Relaxed structures: Th2Al2C3

In Th2Al2C3, one Th atom in 8 was replaced by Zr, Ba or La. All runs used one cell of 28 atoms, in which the atoms and the lattice relaxed.

Th2Al2C3 (Pnnm), relaxed in r2SCAN:
{"group": "Pnnm", "cell": {"a": 5.434, "b": 11.594, "c": 3.511}, "sites": [["Al", "4g", 0.1856, 0.5851, 0.5], ["C", "2a", 0, 0, 0], ["C", "4g", 0.1684, 0.6879, 0], ["Th", "4g", 0.1758, 0.8506, 0.5]]}

Th2Al2C3 (Pnnm), relaxed in PBEsol:
{"group": "Pnnm", "cell": {"a": 5.373, "b": 11.516, "c": 3.483}, "sites": [["Al", "4g", 0.1835, 0.5859, 0.5], ["C", "2a", 0, 0, 0], ["C", "4g", 0.1677, 0.6887, 0], ["Th", "4g", 0.1752, 0.8508, 0.5]]}

Th2Al2C3 (Pnnm), relaxed in r2SCAN+SOC:
{"group": "Pnnm", "cell": {"a": 5.43, "b": 11.582, "c": 3.509}, "sites": [["Al", "4g", 0.1853, 0.5851, 0.5], ["C", "2a", 0, 0, 0], ["C", "4g", 0.1681, 0.688, 0], ["Th", "4g", 0.1759, 0.8507, 0.5]]}

Zr substituting for Th in Th2Al2C3 (Pnnm), 1 in 8, relaxed in r2SCAN:
28
Lattice="-5.4009 0.0444 -3.4813 5.4009 -0.0444 -3.4813 0.0961 -11.5067 0" pbc="T T T"
C 1.93 -9.296 -5.255
Al -0.983 -6.695 -5.252
C 2.619 -5.892 -5.303
Al 0.966 -4.807 -5.261
Th -0.834 -9.754 -5.244
C -1.775 -2.155 -5.223
Th 0.971 -1.73 -5.225
C 0.119 -11.471 -3.481
C -5.279 -11.434 -3.481
Al -3.57 -10.473 -3.481
Al 1.824 -10.503 -3.481
C -0.906 -7.871 -3.481
C 4.632 -7.878 -3.481
Zr -3.306 -7.582 -3.481
Th 1.763 -7.46 -3.481
Th -1.745 -4.087 -3.481
Th 3.614 -4.064 -3.481
C 0.953 -3.598 -3.481
C -4.503 -3.549 -3.481
Al -1.671 -0.971 -3.481
Al 3.728 -1.002 -3.481
Th -0.834 -9.754 -1.719
C 1.93 -9.296 -1.708
Al -0.983 -6.695 -1.71
C 2.619 -5.892 -1.66
Al 0.966 -4.807 -1.702
C -1.775 -2.155 -1.739
Th 0.971 -1.73 -1.737

Zr substituting for Th in Th2Al2C3 (Pnnm), 1 in 8, relaxed in PBEsol:
28
Lattice="-5.3353 0.0456 -3.4563 5.3353 -0.0456 -3.4563 0.098 -11.4306 0" pbc="T T T"
Th -0.82 -9.692 -5.202
C 1.904 -9.222 -5.215
Al -0.955 -6.665 -5.204
Al 0.955 -4.762 -5.217
C -1.755 -2.155 -5.186
Th 0.954 -1.71 -5.187
C -2.738 -5.805 -5.105
C -5.214 -11.359 -3.456
C 0.119 -11.397 -3.456
Al -3.511 -10.397 -3.456
Al 1.816 -10.425 -3.456
C -0.878 -7.833 -3.456
C 4.61 -7.837 -3.456
Zr -3.312 -7.526 -3.456
Th 1.747 -7.411 -3.456
Th -1.729 -4.055 -3.456
Th 3.569 -4.048 -3.456
C 0.938 -3.568 -3.456
C -4.448 -3.514 -3.456
Al -1.666 -0.972 -3.456
Al 3.666 -1.006 -3.456
C -2.738 -5.805 -1.808
Th -0.82 -9.692 -1.711
C 1.904 -9.222 -1.698
Al -0.955 -6.665 -1.708
Al 0.955 -4.762 -1.696
C -1.755 -2.155 -1.727
Th 0.954 -1.71 -1.725

Zr substituting for Th in Th2Al2C3 (Pnnm), 1 in 8, relaxed in r2SCAN+SOC:
28
Lattice="-5.3962 0.0438 -3.4799 5.3962 -0.0438 -3.4799 0.0949 -11.497 0" pbc="T T T"
C 1.926 -9.287 -5.252
Al -0.981 -6.69 -5.25
C 2.618 -5.885 -5.299
Al 0.964 -4.802 -5.259
Th -0.836 -9.747 -5.241
C -1.775 -2.155 -5.221
Th 0.971 -1.727 -5.223
C 0.118 -11.462 -3.48
C -5.276 -11.426 -3.48
Al -3.567 -10.464 -3.48
Al 1.823 -10.494 -3.48
C -0.904 -7.868 -3.48
C 4.632 -7.873 -3.48
Zr -3.309 -7.575 -3.48
Th 1.759 -7.452 -3.48
Th -1.742 -4.084 -3.48
Th 3.612 -4.062 -3.48
C 0.951 -3.593 -3.48
C -4.5 -3.544 -3.48
Al -1.672 -0.97 -3.48
Al 3.723 -1.002 -3.48
Th -0.836 -9.747 -1.719
C 1.926 -9.287 -1.708
Al -0.981 -6.69 -1.71
C 2.618 -5.885 -1.661
Al 0.964 -4.802 -1.701
C -1.775 -2.155 -1.739
Th 0.971 -1.727 -1.737

Ba substituting for Th in Th2Al2C3 (Pnnm), 1 in 8, relaxed in r2SCAN:
28
Lattice="-5.4586 -0.0216 -3.5336 5.4586 0.0216 -3.5336 -0.0461 -11.7395 0" pbc="T T T"
Th -0.99 -9.979 -5.287
Al -1.075 -6.891 -5.279
Al 1.047 -4.817 -5.268
C -1.849 -2.182 -5.3
Th 0.922 -1.731 -5.3
C 1.833 -9.729 -5.249
C 2.786 -5.733 -5.199
C 5.361 -11.696 -3.534
Al 1.632 -10.783 -3.534
Al -3.829 -10.733 -3.534
C 4.363 -8.111 -3.534
C -0.801 -8.042 -3.534
Th 1.827 -7.656 -3.534
Ba -3.783 -7.583 -3.534
Th -1.81 -4.104 -3.534
Th 3.697 -4.076 -3.534
C -4.547 -3.69 -3.534
C 0.858 -3.626 -3.534
Al -1.734 -1.035 -3.534
Al 3.731 -1.009 -3.534
C -0.041 -0.039 -3.534
C 2.786 -5.733 -1.869
Th -0.99 -9.979 -1.781
C 1.833 -9.729 -1.818
Al -1.075 -6.891 -1.788
Al 1.047 -4.817 -1.799
C -1.849 -2.182 -1.768
Th 0.922 -1.731 -1.768

Ba substituting for Th in Th2Al2C3 (Pnnm), 1 in 8, relaxed in PBEsol:
28
Lattice="-5.3966 -0.0184 -3.5079 5.3966 0.0184 -3.5079 -0.0391 -11.645 0" pbc="T T T"
C -1.829 -2.182 -5.261
Th 0.914 -1.722 -5.262
Th -0.97 -9.903 -5.247
C 1.813 -9.612 -5.211
Al -1.048 -6.847 -5.247
C 2.752 -5.695 -5.156
Al 1.018 -4.777 -5.231
C 5.317 -11.607 -3.508
Al 1.639 -10.688 -3.508
Al -3.764 -10.628 -3.508
C 4.328 -8.066 -3.508
C -0.789 -7.998 -3.508
Th 1.804 -7.597 -3.508
Ba -3.73 -7.518 -3.508
Th -1.786 -4.072 -3.508
Th 3.653 -4.041 -3.508
C -4.497 -3.644 -3.508
C 0.847 -3.583 -3.508
Al -1.725 -1.031 -3.508
Al 3.679 -1.005 -3.508
C -0.032 -0.04 -3.508
C 2.752 -5.695 -1.86
Th -0.97 -9.903 -1.769
C 1.813 -9.612 -1.805
Al -1.048 -6.847 -1.769
Al 1.018 -4.777 -1.785
C -1.829 -2.182 -1.755
Th 0.914 -1.722 -1.753

Ba substituting for Th in Th2Al2C3 (Pnnm), 1 in 8, relaxed in r2SCAN+SOC:
28
Lattice="-5.4548 -0.0226 -3.5323 5.4548 0.0226 -3.5323 -0.0484 -11.7263 0" pbc="T T T"
Th -0.993 -9.968 -5.284
Al -1.071 -6.881 -5.277
Al 1.041 -4.813 -5.265
C -1.848 -2.183 -5.298
Th 0.923 -1.73 -5.298
C 1.831 -9.717 -5.247
C 2.783 -5.725 -5.196
C 5.353 -11.681 -3.532
Al 1.629 -10.772 -3.532
Al -3.827 -10.723 -3.532
C 4.358 -8.105 -3.532
C -0.8 -8.036 -3.532
Ba -3.782 -7.573 -3.532
Th 1.825 -7.644 -3.532
Th -1.809 -4.102 -3.532
Th 3.697 -4.072 -3.532
C -4.545 -3.683 -3.532
C 0.855 -3.618 -3.532
Al -1.735 -1.036 -3.532
Al 3.725 -1.008 -3.532
C -0.042 -0.038 -3.532
C 2.783 -5.725 -1.868
Th -0.993 -9.968 -1.78
C 1.831 -9.717 -1.817
Al -1.071 -6.881 -1.788
Al 1.041 -4.813 -1.799
C -1.848 -2.183 -1.766
Th 0.923 -1.73 -1.767

La substituting for Th in Th2Al2C3 (Pnnm), 1 in 8, relaxed in r2SCAN:
28
Lattice="-5.4335 -0.0061 -3.5197 5.4335 0.0061 -3.5197 -0.0131 -11.6523 0" pbc="T T T"
Th -0.953 -9.896 -5.272
C 1.818 -9.537 -5.254
Al -1.029 -6.828 -5.271
Al 1.018 -4.821 -5.272
C -1.822 -2.177 -5.279
Th 0.934 -1.737 -5.279
C 2.74 -5.771 -5.231
C 5.403 -11.636 -3.52
Al 1.681 -10.671 -3.52
Al -3.755 -10.643 -3.52
C -0.852 -8.001 -3.52
C 4.464 -8.021 -3.52
La -3.697 -7.559 -3.52
Th 1.796 -7.586 -3.52
Th -1.784 -4.087 -3.52
Th 3.664 -4.081 -3.52
C -4.527 -3.648 -3.52
C 0.883 -3.627 -3.52
Al -1.715 -1.01 -3.52
Al 3.722 -1.001 -3.52
C -0.015 -0.018 -3.52
Th -0.953 -9.896 -1.767
C 1.818 -9.537 -1.785
Al -1.029 -6.828 -1.768
C 2.74 -5.771 -1.808
Al 1.018 -4.821 -1.767
C -1.822 -2.177 -1.76
Th 0.934 -1.737 -1.76

La substituting for Th in Th2Al2C3 (Pnnm), 1 in 8, relaxed in PBEsol:
28
Lattice="-5.3743 -0.004 -3.492 5.3743 0.004 -3.492 -0.0086 -11.5654 0" pbc="T T T"
Th -0.936 -9.826 -5.231
C 1.803 -9.444 -5.213
Al -1.005 -6.787 -5.232
C 2.71 -5.732 -5.189
Al 0.995 -4.778 -5.231
C -1.804 -2.175 -5.238
Th 0.924 -1.724 -5.238
C 5.352 -11.552 -3.492
Al -3.695 -10.553 -3.492
Al 1.682 -10.584 -3.492
C -0.839 -7.955 -3.492
C 4.424 -7.976 -3.492
La -3.649 -7.505 -3.492
Th 1.778 -7.53 -3.492
Th -1.765 -4.055 -3.492
Th 3.623 -4.048 -3.492
C -4.48 -3.606 -3.492
C 0.872 -3.587 -3.492
Al -1.709 -1.006 -3.492
Al 3.671 -0.999 -3.492
C -0.011 -0.018 -3.492
Th -0.936 -9.826 -1.753
C 1.803 -9.444 -1.77
Al -1.005 -6.787 -1.752
C 2.71 -5.732 -1.795
Al 0.995 -4.778 -1.753
C -1.804 -2.175 -1.746
Th 0.924 -1.724 -1.745

La substituting for Th in Th2Al2C3 (Pnnm), 1 in 8, relaxed in r2SCAN+SOC:
28
Lattice="-5.4294 -0.0064 -3.5175 5.4294 0.0064 -3.5175 -0.0138 -11.6409 0" pbc="T T T"
Th -0.953 -9.886 -5.269
C 1.818 -9.527 -5.25
Al -1.026 -6.82 -5.268
Al 1.015 -4.817 -5.268
C -1.823 -2.176 -5.276
Th 0.933 -1.736 -5.276
C 2.739 -5.763 -5.228
C 5.397 -11.624 -3.518
Al 1.681 -10.663 -3.518
Al -3.751 -10.634 -3.518
C -0.849 -7.995 -3.518
C 4.46 -8.015 -3.518
La -3.694 -7.551 -3.518
Th 1.795 -7.58 -3.518
Th -1.783 -4.083 -3.518
Th 3.662 -4.076 -3.518
C -4.526 -3.642 -3.518
C 0.879 -3.621 -3.518
Al -1.716 -1.008 -3.518
Al 3.717 -0.999 -3.518
C -0.015 -0.018 -3.518
Th -0.953 -9.886 -1.766
C 1.818 -9.527 -1.785
Al -1.026 -6.82 -1.767
C 2.739 -5.763 -1.807
Al 1.015 -4.817 -1.767
C -1.823 -2.176 -1.759
Th 0.933 -1.736 -1.759
